Relaxed structures: NiGeO2

In NiGeO2, every O atom was replaced by S, Se or Te. Each began in the structure of NiGeO2, and the atoms and the lattice relaxed within its symmetry.

NiGeO2 (P4/nmm), unstable to distortion according to a learned potential, relaxed in LDA (SIESTA):
{"group": "P4/nmm", "origin": 2, "cell": {"a": 3.575, "c": 7.229}, "sites": [["Ge", "2c", 0.25, 0.25, 0.1429], ["Ni", "2c", 0.25, 0.25, 0.6451], ["O", "4f", 0.25, 0.75, 0.2909]]}

NiGeS2 (P4/nmm), unstable to distortion according to a learned potential, relaxed in rev-vdW-DF2 (VASP):
{"group": "P4/nmm", "origin": 2, "cell": {"a": 4.281, "c": 8.182}, "sites": [["Ge", "2c", 0.25, 0.25, 0.1113], ["Ni", "2c", 0.25, 0.25, 0.6545], ["S", "4f", 0.25, 0.75, 0.2766]]}

NiGeSe2 (P4/nmm), unstable to distortion according to a learned potential, relaxed in rev-vdW-DF2 (VASP):
{"group": "P4/nmm", "origin": 2, "cell": {"a": 4.535, "c": 8.156}, "sites": [["Ge", "2c", 0.25, 0.25, 0.0979], ["Ni", "2c", 0.25, 0.25, 0.6482], ["Se", "4f", 0.25, 0.75, 0.2745]]}

NiGeSe2 (P4/nmm), unstable to distortion according to a learned potential, relaxed in LDA (SIESTA):
{"group": "P4/nmm", "origin": 2, "cell": {"a": 4.496, "c": 7.705}, "sites": [["Ge", "2c", 0.25, 0.25, 0.0894], ["Ni", "2c", 0.25, 0.25, 0.6394], ["Se", "4f", 0.25, 0.75, 0.2763]]}

NiGeTe2 (P4/nmm), unstable to distortion according to a learned potential, relaxed in rev-vdW-DF2 (VASP):
{"group": "P4/nmm", "origin": 2, "cell": {"a": 5.18, "c": 7.303}, "sites": [["Ge", "2c", 0.25, 0.25, 0.0988], ["Ni", "2c", 0.25, 0.25, 0.7802], ["Te", "4f", 0.25, 0.75, 0.2629]]}
